Relaxed structures: CsCo2S2

Films of CsCo2S2 with (101) faces were cut to different thicknesses. Each has the bulk's composition, and bare surfaces. The in-plane lattice was held at the bulk's, and all atoms relaxed.

CsCo2S2 (I4/mmm), spin-polarized, relaxed in r2SCAN (VASP):
{"group": "I4/mmm", "cell": {"a": 3.762, "c": 14.721}, "sites": [["Co", "4d", 0, 0.5, 0.25], ["Cs", "2a", 0, 0, 0], ["S", "4e", 0, 0, 0.3435]]}

CsCo2S2 (I4/mmm), spin-polarized, relaxed in PBEsol (VASP):
{"group": "I4/mmm", "cell": {"a": 3.702, "c": 13.63}, "sites": [["Co", "4d", 0, 0.5, 0.25], ["Cs", "2a", 0, 0, 0], ["S", "4e", 0, 0, 0.3355]]}

The (101) surface of CsCo2S2 (I4/mmm), 3.6 Å film, spin-polarized, relaxed in r2SCAN (VASP):
5
Lattice="3.7762 0 0 -1.8881 7.1787 0 0 0 15.3973" pbc="T T F"
S 1.888 1.775 6.341
Co 0 2.459 7.009
Cs 1.888 6.192 7.699
Co 1.888 2.747 8.388
S 0 3.431 9.057

The (101) surface of CsCo2S2 (I4/mmm), 3.6 Å film, spin-polarized, relaxed in PBEsol (VASP):
5
Lattice="3.7025 0 0 -1.8512 7.0619 0 0 0 15.3973" pbc="T T F"
S 1.851 1.75 6.451
Co 0 2.563 6.969
Cs 1.851 6.092 7.699
Co 1.851 2.559 8.428
S 0 3.371 8.946

The (101) surface of CsCo2S2 (I4/mmm), 7.1 Å film, spin-polarized, relaxed in r2SCAN (VASP):
10
Lattice="3.7762 0 0 -1.8881 7.1787 0 0 0 18.97" pbc="T T F"
S 1.888 1.823 6.316
Co 0 2.767 6.948
Cs 1.888 6.235 7.269
Co 1.888 2.348 8.619
S 0 3.74 9.029
S 1.888 0.48 9.941
Co 0 1.872 10.351
Cs 1.888 5.164 11.701
Co 1.888 1.453 12.022
S 0 2.396 12.654

The (101) surface of CsCo2S2 (I4/mmm), 7.1 Å film, spin-polarized, relaxed in PBEsol (VASP):
10
Lattice="3.7025 0 0 -1.8512 7.0619 0 0 0 18.97" pbc="T T F"
S 1.851 2.361 6.43
Co 0 2.865 7.153
Cs 1.851 6.24 7.218
Co 1.851 2.449 8.719
S 0 3.547 9.118
S 1.851 0.604 9.852
Co 0 1.702 10.251
Co 1.851 1.286 11.817
Cs 1.851 4.973 11.752
S 0 1.791 12.54

The (101) surface of CsCo2S2 (I4/mmm), 10.7 Å film, spin-polarized, relaxed in r2SCAN (VASP):
15
Lattice="3.7762 0 0 -1.8881 7.1787 0 0 0 22.5428" pbc="T T F"
S 1.888 1.714 6.227
Co 0 2.598 6.889
Cs 1.888 6.171 7.246
Co 1.888 2.323 8.538
S 0 3.672 8.888
S 1.888 0.561 9.986
Co 0 1.88 10.365
Cs 1.888 5.206 11.271
Co 1.888 1.354 12.178
S 0 2.672 12.557
S 0 6.74 13.654
Co 0 0.91 14.005
Cs 1.888 4.241 15.297
Co 1.888 0.635 15.654
S 0 1.52 16.315

The (101) surface of CsCo2S2 (I4/mmm), 10.7 Å film, spin-polarized, relaxed in PBEsol (VASP):
15
Lattice="3.7025 0 0 -1.8512 7.0619 0 0 0 22.5428" pbc="T T F"
S 1.851 2.031 6.409
Co 0 2.679 7.046
Cs 1.851 6.183 7.266
Co 1.851 2.376 8.638
S 0 3.488 8.968
S 1.851 0.73 10.055
Co 0 1.848 10.384
Cs 1.851 5.121 11.271
Co 1.851 1.332 12.159
S 0 2.451 12.488
S 0 6.754 13.575
Co 0 0.805 13.905
Cs 1.851 4.06 15.277
Co 1.851 0.502 15.496
S 0 1.15 16.133
